Relaxed structures: HfS2

In HfS2, every S atom was replaced by O, Se or Te. Each began in the structure of HfS2, and the atoms and the lattice relaxed within its symmetry.

HfS2 (P63mc), relaxed in PBE+D3(BJ) (VASP):
{"group": "P6_3mc", "cell": {"a": 3.602, "c": 11.662}, "sites": [["Hf", "2b", "1/3", "2/3", 0.3749], ["S", "2a", 0, 0, 0.4996], ["S", "2b", "1/3", "2/3", 0.7505]]}

HfS2 (P63mc), relaxed in r2SCAN+rVV10 (VASP):
{"group": "P6_3mc", "cell": {"a": 3.626, "c": 11.87}, "sites": [["Hf", "2b", "1/3", "2/3", 0.375], ["S", "2a", 0, 0, 0.4958], ["S", "2b", "1/3", "2/3", 0.7542]]}

HfS2 (P63mc), relaxed in optB88-vdW (CP2K):
{"group": "P6_3mc", "cell": {"a": 3.637, "c": 11.807}, "sites": [["Hf", "2b", "1/3", "2/3", 0.3749], ["S", "2a", 0, 0, 0.4974], ["S", "2b", "1/3", "2/3", 0.7527]]}

HfO2 (P63mc), relaxed in PBE+D3(BJ) (VASP):
{"group": "P6_3mc", "cell": {"a": 3.239, "c": 8.736}, "sites": [["Hf", "2b", "1/3", "2/3", 0.376], ["O", "2a", 0, 0, 0.4838], ["O", "2b", "1/3", "2/3", 0.7652]]}

HfSe2 (P63mc), relaxed in PBE+D3(BJ) (VASP):
{"group": "P6_3mc", "cell": {"a": 3.716, "c": 12.35}, "sites": [["Hf", "2b", "1/3", "2/3", 0.3748], ["Se", "2a", 0, 0, 0.0033], ["Se", "2b", "1/3", "2/3", 0.7468]]}

HfTe2 (P63mc), relaxed in PBE+D3(BJ) (VASP):
{"group": "P6_3mc", "cell": {"a": 3.882, "c": 13.402}, "sites": [["Hf", "2b", "1/3", "2/3", 0.3747], ["Te", "2a", 0, 0, 0.0092], ["Te", "2b", "1/3", "2/3", 0.7412]]}

HfTe2 (P63mc), relaxed in optB88-vdW (CP2K):
{"group": "P6_3mc", "cell": {"a": 4.005, "c": 13.915}, "sites": [["Hf", "2b", "1/3", "2/3", 0.3748], ["Te", "2a", 0, 0, 0.0018], ["Te", "2b", "1/3", "2/3", 0.7484]]}

HfSe2 (P63mc), held on the lattice of HfS2, relaxed in PBE+D3(BJ) (VASP):
{"group": "P6_3mc", "cell": {"a": 3.603, "c": 11.659}, "sites": [["Hf", "2b", "1/3", "2/3", 0.3747], ["Se", "2a", 0, 0, 0.013], ["Se", "2b", "1/3", "2/3", 0.7373]]}
